Relaxed structures: Sn4CdSe2Te3

In Sn4CdSe2Te3, every Cd atom was replaced by Zn or Hg. Each began in the structure of Sn4CdSe2Te3, and the atoms and the lattice relaxed within its symmetry.

Sn4CdSe2Te3 (R3m), relaxed in r2SCAN (VASP):
{"group": "R3m", "cell": {"a": 4.372, "c": 53.498}, "sites": [["Cd", "3a", 0, 0, 0.8962], ["Se", "3a", 0, 0, 0.2054], ["Se", "3a", 0, 0, 0.9995], ["Sn", "3a", 0, 0, 0.0993], ["Sn", "3a", 0, 0, 0.2989], ["Sn", "3a", 0, 0, 0.5041], ["Sn", "3a", 0, 0, 0.6946], ["Te", "3a", 0, 0, 0.3993], ["Te", "3a", 0, 0, 0.5987], ["Te", "3a", 0, 0, 0.8041]]}

Sn4ZnSe2Te3 (R3m), unstable to distortion according to a learned potential, relaxed in PBEsol (VASP):
{"group": "R3m", "cell": {"a": 4.279, "c": 51.911}, "sites": [["Se", "3a", 0, 0, 0.2052], ["Se", "3a", 0, 0, 0.9953], ["Sn", "3a", 0, 0, 0.1021], ["Sn", "3a", 0, 0, 0.2984], ["Sn", "3a", 0, 0, 0.5084], ["Sn", "3a", 0, 0, 0.6954], ["Te", "3a", 0, 0, 0.3974], ["Te", "3a", 0, 0, 0.5931], ["Te", "3a", 0, 0, 0.8038], ["Zn", "3a", 0, 0, 0.9009]]}

Sn4HgSe2Te3 (R3m), unstable to distortion according to a learned potential, relaxed in PBEsol (VASP):
{"group": "R3m", "cell": {"a": 4.342, "c": 51.942}, "sites": [["Hg", "3a", 0, 0, 0.1009], ["Se", "3a", 0, 0, 0.0022], ["Se", "3a", 0, 0, 0.7979], ["Sn", "3a", 0, 0, 0.3046], ["Sn", "3a", 0, 0, 0.4939], ["Sn", "3a", 0, 0, 0.7001], ["Sn", "3a", 0, 0, 0.8992], ["Te", "3a", 0, 0, 0.1972], ["Te", "3a", 0, 0, 0.4019], ["Te", "3a", 0, 0, 0.6022]]}

Sn4ZnSe2Te3 (R3m), held on the lattice of Sn4CdSe2Te3, relaxed in r2SCAN (VASP):
{"group": "R3m", "cell": {"a": 4.37, "c": 53.726}, "sites": [["Se", "3a", 0, 0, 0.0068], ["Se", "3a", 0, 0, 0.7989], ["Sn", "3a", 0, 0, 0.302], ["Sn", "3a", 0, 0, 0.4911], ["Sn", "3a", 0, 0, 0.6992], ["Sn", "3a", 0, 0, 0.8964], ["Te", "3a", 0, 0, 0.199], ["Te", "3a", 0, 0, 0.4091], ["Te", "3a", 0, 0, 0.6044], ["Zn", "3a", 0, 0, 0.0931]]}

Sn4ZnSe2Te3 (R3m), held on the lattice of Sn4CdSe2Te3, relaxed in PBEsol (VASP):
{"group": "R3m", "cell": {"a": 4.328, "c": 52.279}, "sites": [["Se", "3a", 0, 0, 0.0055], ["Se", "3a", 0, 0, 0.796], ["Sn", "3a", 0, 0, 0.3038], ["Sn", "3a", 0, 0, 0.4912], ["Sn", "3a", 0, 0, 0.7008], ["Sn", "3a", 0, 0, 0.8974], ["Te", "3a", 0, 0, 0.197], ["Te", "3a", 0, 0, 0.4078], ["Te", "3a", 0, 0, 0.6033], ["Zn", "3a", 0, 0, 0.0972]]}
